Orthorhombic Ir4CoRu4 from first principles

Ir4CoRu4 was derived from Ir4Co5 (I4/mmm) by replacing 80% of the Co by Ru in an ordered pattern.

Method
PBEsol: plane-wave DFT (our DFT code), gave the structure
HSE06: hybrid DFT (our DFT code), at the PBEsol geometry
PET-OMat-S: machine-learned potential, relaxed for itself

Computing times, on virtual CPUs of a shared AMD EPYC server
Method | k-points | One run
PBEsol (our DFT code) | 10×10×10 | 2.2 min on 4 CPUs
r2SCAN (Quantum ESPRESSO) | 10×10×10 | not given
HSE06 (our DFT code) | 10×10×10 | 3.2 min on 16 CPUs
PET-OMat-S | n/a | under 1 s on 1 CPU
PBEsol+DMFT (w2dynamics) | 10×10×10 | not given
One run is the wall time to compute the 9-atom cell from scratch, at fixed geometry with those k-points, plus any analysis of its bands, orbitals and charges, which differs between methods. DMFT's k-points and times are for primitive cells, which can have fewer atoms, and one run covers its bands and all the iterations of its loop.

The properties listed below are for a state with no moment on Co. HSE06 tends to make a metal's bands too wide and its moments too large, so a GGA is often nearer to measurement. The density of states is a broadened average over interpolated bands, and can be 20% or more from the value at the Fermi level itself.

Properties
Property | PBEsol | HSE06 | PET-OMat-S
Formation energy (eV/atom) | 0.007 | n/a | 0.016
Volume per atom (Å³) | 13.32 | n/a | 13.77
Bulk modulus (GPa) | n/a | n/a | 299
Density of states within 0.4 eV of E_F (states/eV per atom) | 0.97 | 0.71 | n/a

It has no band gap in PBEsol, and the states at the Fermi level are mainly Ru d and Ir d. It has none in HSE06 either. Dynamical mean-field theory (PBEsol+DMFT in w2dynamics; U = 7.3 eV and J = 0.88 eV on Co d; U = 4.7 eV and J = 0.62 eV on Ru d) describes the paramagnet at 600 K. Such results depend on U and J. The paramagnet is a Fermi liquid. It has a mass enhancement of 1.2 and no large unscreened d moment.

Stability
At 0 K, PET-OMat-S finds no imaginary vibration in a supercell of 72 atoms. Its PBEsol energy of mixing from Ir4Co5 and Ir4Ru5 in the I4/mmm structure is +11 meV/atom.

Structure
Orthorhombic, Imm2 (No. 44), with a = 3.762 Å, b = 7.978 Å, c = 7.991 Å
Ru 2a (0, 0, 0.000), 4d (0, 0.336, 0), 2a (0, 0, 0.336)
Co 2a (0, 0, 0.665)
Ir 4d (0, 0.334, 0.333), 4d (0, 0.333, 0.667)